Relaxed structures: HfZr3S7Se

One point defect at a time was put into HfZr3S7Se: S vacancy (site 1 of 7); Se-on-S antisite (site 3 of 7); Zr vacancy (site 1 of 3). The perfect cell has 36 atoms. Its lattice was held, and the atoms relaxed.

HfZr3S7Se (P3m1), relaxed in r2SCAN+D3(BJ) (VASP):
{"group": "P3m1", "cell": {"a": 3.671, "c": 23.552}, "sites": [["Hf", "1a", 0, 0, 0.4984], ["S", "1b", "1/3", "2/3", 0.064], ["S", "1b", "1/3", "2/3", 0.312], ["S", "1b", "1/3", "2/3", 0.5582], ["S", "1c", "2/3", "1/3", 0.1896], ["S", "1c", "2/3", "1/3", 0.4385], ["S", "1c", "2/3", "1/3", 0.6848], ["S", "1c", "2/3", "1/3", 0.9417], ["Se", "1b", "1/3", "2/3", 0.8145], ["Zr", "1a", 0, 0, 0.0029], ["Zr", "1a", 0, 0, 0.2508], ["Zr", "1a", 0, 0, 0.7448]]}

HfZr3S7Se (P3m1), relaxed in rev-vdW-DF2 (VASP):
{"group": "P3m1", "cell": {"a": 3.658, "c": 23.423}, "sites": [["Hf", "1a", 0, 0, 0.5017], ["S", "1b", "1/3", "2/3", 0.0595], ["S", "1b", "1/3", "2/3", 0.3163], ["S", "1b", "1/3", "2/3", 0.5628], ["S", "1b", "1/3", "2/3", 0.8116], ["S", "1c", "2/3", "1/3", 0.4405], ["S", "1c", "2/3", "1/3", 0.687], ["S", "1c", "2/3", "1/3", 0.9348], ["Se", "1c", "2/3", "1/3", 0.1841], ["Zr", "1a", 0, 0, 0.2553], ["Zr", "1a", 0, 0, 0.7493], ["Zr", "1a", 0, 0, 0.9971]]}

A neutral S vacancy (site 1 of 7) in HfZr3S7Se (P3m1), 36-atom cell, spin-polarized, relaxed in r2SCAN+D3(BJ) (VASP):
{"group": "P31m", "cell": {"a": 6.359, "c": 23.552}, "sites": [["Hf", "3c", 0, 0.3335, 0.4983], ["S", "1a", 0, 0, 0.4385], ["S", "1a", 0, 0, 0.6845], ["S", "1a", 0, 0, 0.9417], ["S", "2b", "1/3", "2/3", 0.1872], ["S", "2b", "1/3", "2/3", 0.438], ["S", "2b", "1/3", "2/3", 0.6845], ["S", "2b", "1/3", "2/3", 0.9417], ["S", "3c", 0, 0.6666, 0.558], ["S", "3c", 0, 0.6673, 0.0644], ["S", "3c", 0, 0.7028, 0.3104], ["Se", "3c", 0, "2/3", 0.8143], ["Zr", "3c", 0, 0.3333, 0.7447], ["Zr", "3c", 0, 0.3333, 0.0028], ["Zr", "3c", 0, 0.3879, 0.2551]]}

A neutral S vacancy (site 1 of 7) in HfZr3S7Se (P3m1), 36-atom cell, spin-polarized, relaxed in rev-vdW-DF2 (VASP):
{"group": "P31m", "cell": {"a": 6.336, "c": 23.423}, "sites": [["Hf", "3c", 0, 0.3336, 0.4983], ["S", "1a", 0, 0, 0.437], ["S", "1a", 0, 0, 0.6834], ["S", "1a", 0, 0, 0.9405], ["S", "2b", "1/3", "2/3", 0.1864], ["S", "2b", "1/3", "2/3", 0.4366], ["S", "2b", "1/3", "2/3", 0.6834], ["S", "2b", "1/3", "2/3", 0.9405], ["S", "3c", 0, 0.6667, 0.5592], ["S", "3c", 0, 0.6673, 0.0655], ["S", "3c", 0, 0.7003, 0.3118], ["Se", "3c", 0, "2/3", 0.8157], ["Zr", "3c", 0, 0.3333, 0.7446], ["Zr", "3c", 0, 0.3334, 0.0027], ["Zr", "3c", 0, 0.385, 0.2545]]}

A neutral Se-on-S antisite (site 3 of 7) in HfZr3S7Se (P3m1), 36-atom cell, relaxed in r2SCAN+D3(BJ) (VASP):
{"group": "P31m", "cell": {"a": 6.359, "c": 23.552}, "sites": [["Hf", "3c", 0, 0.3368, 0.5004], ["S", "1a", 0, 0, 0.1883], ["S", "1a", 0, 0, 0.6854], ["S", "1a", 0, 0, 0.9414], ["S", "2b", "1/3", "2/3", 0.1883], ["S", "2b", "1/3", "2/3", 0.4402], ["S", "2b", "1/3", "2/3", 0.6854], ["S", "2b", "1/3", "2/3", 0.9414], ["S", "3c", 0, 0.6662, 0.3106], ["S", "3c", 0, 0.6667, 0.0637], ["S", "3c", 0, 0.6692, 0.5599], ["Se", "1a", 0, 0, 0.4329], ["Se", "3c", 0, 0.6667, 0.8151], ["Zr", "3c", 0, 0.3333, 0.2495], ["Zr", "3c", 0, "1/3", 0.0026], ["Zr", "3c", 0, 0.3333, 0.7454]]}

A neutral Se-on-S antisite (site 3 of 7) in HfZr3S7Se (P3m1), 36-atom cell, relaxed in rev-vdW-DF2 (VASP):
{"group": "P31m", "cell": {"a": 6.336, "c": 23.423}, "sites": [["Hf", "3c", 0, 0.3368, 0.5003], ["S", "1a", 0, 0, 0.1872], ["S", "1a", 0, 0, 0.6843], ["S", "1a", 0, 0, 0.9403], ["S", "2b", "1/3", "2/3", 0.1872], ["S", "2b", "1/3", "2/3", 0.4388], ["S", "2b", "1/3", "2/3", 0.6843], ["S", "2b", "1/3", "2/3", 0.9403], ["S", "3c", 0, 0.6662, 0.3117], ["S", "3c", 0, 0.6667, 0.0648], ["S", "3c", 0, 0.6692, 0.5611], ["Se", "1a", 0, 0, 0.4313], ["Se", "3c", 0, 0.6667, 0.8165], ["Zr", "3c", 0, 0.3333, 0.2495], ["Zr", "3c", 0, 0.3333, 0.0026], ["Zr", "3c", 0, 0.3333, 0.7453]]}

A neutral Zr vacancy (site 1 of 3) in HfZr3S7Se (P3m1), 36-atom cell, relaxed in r2SCAN+D3(BJ) (VASP):
35
Lattice="0 6.3588 0 -5.5069 -3.1794 0 0 0 23.5522" pbc="T T T"
Zr -1.9 3.464 0.213
S -0.35 1.544 0.722
S -4.144 1.996 1.118
S -2.532 -1.132 1.763
S -3.925 -2.216 4.475
S -2.086 0.98 4.453
S -0.248 4.143 4.452
Zr -3.921 -0.089 5.902
Zr -0.25 -0.091 5.892
Zr -2.084 3.09 5.91
S -2.079 -1.144 7.34
S -3.92 2.028 7.341
S -0.244 2.03 7.341
S -5.5 1.048 10.332
S -1.828 1.048 10.332
S -3.664 4.227 10.332
Hf -3.661 -0.01 11.741
Hf -5.496 3.169 11.741
Hf -1.825 3.169 11.741
S -5.493 -1.069 13.151
S -3.658 2.11 13.151
S -1.822 5.29 13.151
S -5.241 1.132 16.138
S -1.57 1.134 16.138
S -3.406 4.309 16.139
Zr -3.404 0.072 17.547
Zr -5.238 3.254 17.553
Zr -1.569 3.253 17.553
Se -5.242 -0.982 19.197
Se -3.402 2.185 19.202
Se -1.557 5.379 19.181
S -3.091 4.37 21.892
S -1.483 1.247 22.529
S -5.273 1.695 22.924
Zr -3.719 -0.222 23.441

A neutral Zr vacancy (site 1 of 3) in HfZr3S7Se (P3m1), 36-atom cell, relaxed in rev-vdW-DF2 (VASP):
35
Lattice="0 6.3356 0 -5.4868 -3.1678 0 0 0 23.4233" pbc="T T T"
Zr -1.866 3.468 0.213
S -0.356 1.517 0.748
S -4.125 1.99 1.117
S -2.526 -1.107 1.767
S -3.903 -2.205 4.42
S -2.073 0.977 4.399
S -0.239 4.129 4.397
Zr -3.901 -0.087 5.87
Zr -0.244 -0.09 5.852
Zr -2.07 3.08 5.873
S -2.063 -1.139 7.322
S -3.899 2.024 7.323
S -0.238 2.022 7.323
S -5.48 1.045 10.245
S -1.822 1.045 10.245
S -3.651 4.213 10.244
Hf -3.648 -0.009 11.677
Hf -5.477 3.158 11.677
Hf -1.819 3.158 11.677
S -5.474 -1.064 13.11
S -3.645 2.104 13.11
S -1.816 5.272 13.11
S -5.223 1.127 16.03
S -1.565 1.127 16.03
S -3.397 4.29 16.031
Zr -3.394 0.069 17.453
Zr -5.22 3.241 17.464
Zr -1.565 3.239 17.458
Se -5.226 -0.978 19.131
Se -3.39 2.173 19.137
Se -1.554 5.357 19.116
S -3.085 4.332 21.753
S -1.495 1.242 22.391
S -5.256 1.709 22.758
Zr -3.741 -0.238 23.306
